Relaxed structures: CsAgBr2

Films of CsAgBr2 were cut with (001) or (100) faces. Each has the bulk's composition, and bare surfaces. The in-plane lattice was held at the bulk's, and all atoms relaxed.

CsAgBr2 (P4/nmm), relaxed in HSE06 (VASP):
{"group": "P4/nmm", "origin": 2, "cell": {"a": 5.342, "c": 10.395}, "sites": [["Ag", "2c", 0.25, 0.25, 0.0975], ["Br", "2a", 0.25, 0.75, 0], ["Br", "2c", 0.25, 0.25, 0.3523], ["Cs", "2c", 0.25, 0.25, 0.7038]]}

CsAgBr2 (P4/nmm), relaxed in r2SCAN+rVV10 (VASP):
{"group": "P4/nmm", "origin": 2, "cell": {"a": 5.237, "c": 10.132}, "sites": [["Ag", "2c", 0.25, 0.25, 0.1024], ["Br", "2a", 0.25, 0.75, 0], ["Br", "2c", 0.25, 0.25, 0.3605], ["Cs", "2c", 0.25, 0.25, 0.712]]}

CsAgBr2 (P4/nmm), relaxed in MS-B86bl (VASP):
{"group": "P4/nmm", "origin": 2, "cell": {"a": 5.433, "c": 10.634}, "sites": [["Ag", "2c", 0.25, 0.25, 0.0955], ["Br", "2a", 0.25, 0.75, 0], ["Br", "2c", 0.25, 0.25, 0.3455], ["Cs", "2c", 0.25, 0.25, 0.7064]]}

The (001) surface of CsAgBr2 (P4/nmm), 10.1 Å film, relaxed in HSE06 (VASP):
8
Lattice="5.3406 0 0 0 5.3406 0 0 0 20.222" pbc="T T F"
Br 2.67 0 6.434
Cs 0 2.67 7.085
Ag 2.67 0 9.06
Br 0 0 10.111
Br 2.67 2.67 10.111
Ag 0 2.67 11.162
Cs 2.67 0 13.137
Br 0 2.67 13.788

The (001) surface of CsAgBr2 (P4/nmm), 10.1 Å film, relaxed in PBEsol (GPAW):
8
Lattice="5.1955 0 0 0 5.1955 0 0 0 20.222" pbc="T T F"
Br 2.598 0 6.475
Cs 0 2.598 7.214
Ag 2.598 0 9.054
Br 0 0 10.111
Br 2.598 2.598 10.111
Ag 0 2.598 11.168
Cs 2.598 0 13.008
Br 0 2.598 13.747

The (001) surface of CsAgBr2 (P4/nmm), 10.1 Å film, relaxed in r2SCAN (VASP):
8
Lattice="5.3017 0 0 0 5.3017 0 0 0 20.222" pbc="T T F"
Br 2.651 0 6.45
Cs 0 2.651 7.161
Ag 2.651 0 9.068
Br 0 0 10.111
Br 2.651 2.651 10.111
Ag 0 2.651 11.154
Cs 2.651 0 13.061
Br 0 2.651 13.772

The (001) surface of CsAgBr2 (P4/nmm), 10.1 Å film, relaxed in MS-B86bl (VASP):
8
Lattice="5.4333 0 0 0 5.4333 0 0 0 20.222" pbc="T T F"
Br 2.717 0 6.429
Cs 0 2.717 7.049
Ag 2.717 0 9.07
Br 0 0 10.111
Br 2.717 2.717 10.111
Ag 0 2.717 11.152
Cs 2.717 0 13.173
Br 0 2.717 13.793

The (100) surface of CsAgBr2 (P4/nmm), 10.4 Å film, relaxed in HSE06 (VASP):
16
Lattice="5.3406 0 0 0 10.3967 0 0 0 20.7889" pbc="T T F"
Br 0 0.137 6.211
Br 2.67 6.719 6.546
Ag 2.67 9.333 6.527
Cs 2.67 3.118 6.732
Ag 0 0.972 8.899
Cs 0 7.325 8.941
Br 2.67 0.067 9.076
Br 0 3.635 9.138
Br 2.67 6.761 11.651
Br 0 10.33 11.713
Cs 2.67 3.071 11.848
Ag 2.67 9.425 11.89
Cs 0 7.278 14.057
Br 0 3.678 14.243
Ag 0 1.064 14.262
Br 2.67 10.26 14.578

The (100) surface of CsAgBr2 (P4/nmm), 10.4 Å film, relaxed in PBEsol (GPAW):
16
Lattice="5.1955 0 0 0 10.1272 0 0 0 20.7889" pbc="T T F"
Br 0 0.08 6.335
Br 2.598 6.505 6.58
Ag 2.598 9.074 6.639
Cs 2.598 2.989 6.835
Cs 0 7.207 8.947
Ag 0 0.989 8.953
Br 2.598 0.057 9.126
Br 0 3.593 9.206
Br 2.598 6.534 11.583
Br 0 10.07 11.663
Cs 2.598 2.92 11.842
Ag 2.598 9.138 11.836
Cs 0 7.138 13.954
Ag 0 1.054 14.15
Br 0 3.622 14.209
Br 2.598 10.047 14.454

The (100) surface of CsAgBr2 (P4/nmm), 10.4 Å film, relaxed in r2SCAN (VASP):
16
Lattice="5.3017 0 0 0 10.2526 0 0 0 20.7889" pbc="T T F"
Br 0 0.112 6.233
Br 2.651 6.602 6.548
Ag 2.651 9.206 6.555
Cs 2.651 3.032 6.741
Ag 0 0.971 8.913
Cs 0 7.29 8.954
Br 2.651 0.059 9.096
Br 0 3.618 9.17
Br 2.651 6.634 11.619
Br 0 10.193 11.693
Cs 2.651 2.962 11.835
Ag 2.651 9.282 11.876
Cs 0 7.221 14.048
Ag 0 1.047 14.234
Br 0 3.651 14.241
Br 2.651 10.14 14.556

The (100) surface of CsAgBr2 (P4/nmm), 10.4 Å film, relaxed in r2SCAN+rVV10 (VASP):
16
Lattice="5.2371 0 0 0 10.1314 0 0 0 20.7889" pbc="T T F"
Br 0 0.123 6.237
Br 2.619 6.501 6.586
Ag 2.619 9.097 6.551
Cs 2.619 2.981 6.769
Ag 0 0.978 8.92
Cs 0 7.234 8.979
Br 2.619 0.037 9.104
Br 0 3.61 9.199
Br 2.619 6.522 11.589
Br 0 10.094 11.685
Cs 2.619 2.898 11.81
Ag 2.619 9.154 11.869
Cs 0 7.151 14.02
Ag 0 1.034 14.238
Br 0 3.631 14.203
Br 2.619 10.008 14.552

The (100) surface of CsAgBr2 (P4/nmm), 10.4 Å film, relaxed in MS-B86bl (VASP):
16
Lattice="5.4333 0 0 0 10.6368 0 0 0 20.7889" pbc="T T F"
Br 0 0.117 6.166
Br 2.717 6.926 6.378
Cs 2.717 3.155 6.606
Ag 2.717 9.511 6.607
Ag 0 1.015 8.79
Cs 0 7.504 8.87
Br 2.717 0.117 9.05
Br 0 3.672 9.096
Br 2.717 6.965 11.693
Br 0 10.52 11.739
Cs 2.717 3.133 11.919
Ag 2.717 9.621 11.999
Ag 0 1.126 14.182
Cs 0 7.482 14.183
Br 0 3.711 14.411
Br 2.717 10.52 14.623
